Computed properties of Ag3CeBi2 (P-3m1)

This crystal was modelled from Li3CeBi2 (P-3m1) by replacing Li by Ag.

The geometry is from PBEsol (our DFT code, 420 eV cutoff) under symmetry constraints. Values from the hybrid HSE06 (our DFT code) and the machine-learned potential PET-OMat-S follow a separate relaxation.

Computing times, on virtual CPUs of a shared AMD EPYC server
Method | k-points | One run
PBEsol (our DFT code) | 9×9×5 | 74 s on 2 CPUs
r2SCAN (our DFT code) | 9×9×5 | 2.1 min on 1 CPU
mTASK (VASP) | 9×9×5 | not given
HSE06 (our DFT code) | 9×9×5 | 4.5 min on 16 CPUs
HISS (our DFT code) | 9×9×5 | 4.1 min on 16 CPUs
PET-OMat-S | n/a | under 1 s on 1 CPU
One run is the wall time to compute the 6-atom cell from scratch, at fixed geometry with those k-points, plus any analysis of its bands, orbitals and charges, which differs between methods.

HSE06 tends to make a metal's bands too wide and its moments too large, so a GGA is often nearer to measurement. The density of states is a broadened average over interpolated bands, and can be 20% or more from the value at the Fermi level itself. Bulk Ag3CeBi2 was computed with parallel spins. At its relaxed geometry under PBEsol, the lower of two antiparallel starts ends within 15 meV per magnetic atom, so the true order is left open.

The crystal is trigonal (P-3m1). Its primitive cell in extended XYZ format, in Å:
6
Lattice="2.36 0 4.0877 -4.72 0 0 0 -7.314 0" pbc="T T T"
Ag 0 0 0
Ag -2.36 -1.053 1.363
Ag 0 -6.261 2.725
Ce 0 -3.657 0
Bi -2.36 -5.339 1.363
Bi 0 -1.975 2.725

Formation energy (eV/atom): PBEsol gives −0.184, HSE06 gives −0.507, PET-OMat-S gives −0.193
Spin moment per atom (μB): PBEsol gives 0.16, HSE06 gives 0.17
Volume per atom (Å³): PBEsol gives 23.52, HSE06 gives 24.98, PET-OMat-S gives 25.22
Density of states at E_F (states/eV per atom): PBEsol gives 1.72, HSE06 gives 0.02
Highest phonon at Γ (cm⁻¹): PBEsol gives 131, PET-OMat-S gives 115

It has no band gap in PBEsol, and the states at the Fermi level are mainly Ce f. It has none in HSE06 or HISS either. All-electron LDA in the program FLEUR disagrees on the density of states at E_F, giving 2.20 states/eV per atom.

At 0 K, PBEsol finds no imaginary vibration at the zone centre, though PET-OMat-S finds almost no stiffness against one strain.